Crystal record: LuNbO4 (P21)

LuNbO4 was derived from YNbO4 (P21; itself made from ZrO2 by substitution) by replacing Y by Lu.

How was it computed?
The geometry is from PBEsol (our DFT code, 420 eV cutoff) under symmetry constraints. Single-point runs followed with the hybrid HSE06 (VASP). Values from the machine-learned potential SevenNet-l3i5 follow a separate relaxation.

Computing times, on virtual CPUs of a shared Intel Xeon (Granite Rapids) server
Method | k-points | One run
PBEsol (our DFT code) | 5×5×5 | 2.2 min on 1 CPU
r2SCAN (VASP) | 5×5×5 | not given
HSE06 (VASP) | 3×3×3 | not given
SevenNet-l3i5 | n/a | under 1 s on 1 CPU
One run is the wall time to compute the 12-atom cell from scratch, at fixed geometry with those k-points, plus any analysis of its bands, orbitals and charges, which differs between methods.

The HSE06 k-mesh misses a band edge, which was reached by a step of 0.11 eV along the PBEsol bands.

Where are the atoms?
The crystal is monoclinic (P21). Its primitive cell in POSCAR format:
LuNbO4
1.0
5.1133 0 0.0203
0 5.1454 0
-0.8462 0 5.2381
O Lu Nb
8 2 2
Direct
0.1141 0.1292 0.608
0.047 0.3105 0.0721
0.5625 0.2745 0.7914
0.4375 0.7745 0.2086
0.5401 0.253 0.2414
0.4599 0.753 0.7586
0.8859 0.6292 0.392
0.953 0.8105 0.9279
0.7234 0.974 0.5401
0.2766 0.474 0.4599
0.7186 0.5588 0.0406
0.2814 0.0588 0.9594

What does the calculation predict?
Band gap (eV): PBEsol gives 2.68, HSE06 gives 4.22
Formation energy (eV/atom): PBEsol gives −3.145, SevenNet-l3i5 gives −3.052
Volume per atom (Å³): PBEsol gives 11.49, SevenNet-l3i5 gives 11.99
Bulk modulus (GPa): PBEsol gives 168, SevenNet-l3i5 gives 176

In PBEsol the gap is indirect; the valence edge is mainly O p; the conduction edge is mainly Nb d.

What has been measured?
A sample of this composition has been made, with a cell that fits C2/c (Fulle et al., 2016).

What is known of its stability?
At 0 K, PBEsol finds no imaginary vibration at the zone centre.